Computed properties of KBiHf2Se6 (P4/mmm)

KBiHf2Se6 was built from KLaHf2O6 (P4/mmm; itself made from BaTiO3 by substitution) by replacing La by Bi, then replacing O by Se.

The geometry is from r2SCAN (VASP, 520 eV cutoff) under symmetry constraints. Single-point runs followed with LAK (VASP). Values from PBE (VASP) and the machine-learned potential MACE-MPA-0 follow a separate relaxation.

Computing times, on virtual CPUs of a shared server
Method | k-points | One run
r2SCAN (VASP) | 6×6×3 | not given
r2SCAN (GPAW) | 6×6×3 | 9.4 min on 8 CPUs
PBE (VASP) | 6×6×3 | not given
LAK (VASP) | 6×6×3 | not given
MACE-MPA-0 | n/a | under 1 s on 1 CPU
One run is the wall time to compute the 10-atom cell from scratch, at fixed geometry with those k-points, plus any analysis of its bands, orbitals and charges, which differs between methods.

A machine-learned potential finds that this structure, once disturbed, distorts and gains at least 198 meV per atom. Spin-orbit coupling is left out of the properties listed below, though the crystal holds Bi.

The crystal is tetragonal (P4/mmm). Its primitive cell in extended XYZ format, in Å:
10
Lattice="5.248 0 0 0 5.248 0 0 0 10.1205" pbc="T T T"
Se 0 0 0
Se 2.624 0 8.048
Se 0 2.624 8.048
Se 0 0 5.06
Se 2.624 0 2.073
Se 0 2.624 2.073
K 2.624 2.624 5.06
Bi 2.624 2.624 0
Hf 0 0 7.634
Hf 0 0 2.486

At 0 K, MACE-MPA-0 finds it unstable, with imaginary vibration at the zone centre (down to 74i cm⁻¹).

Method | Band gap (eV) | Formation energy (eV/atom) | Volume per atom (Å³)
r2SCAN | 0.00 | −0.971 | 27.87
PBE | 0.00 | −0.815 | 28.40
MACE-MPA-0 | n/a | −0.858 | 28.07
LAK | 0.13 | n/a | n/a

It has no band gap in r2SCAN, and the states at the Fermi level are mainly Se p and Bi p.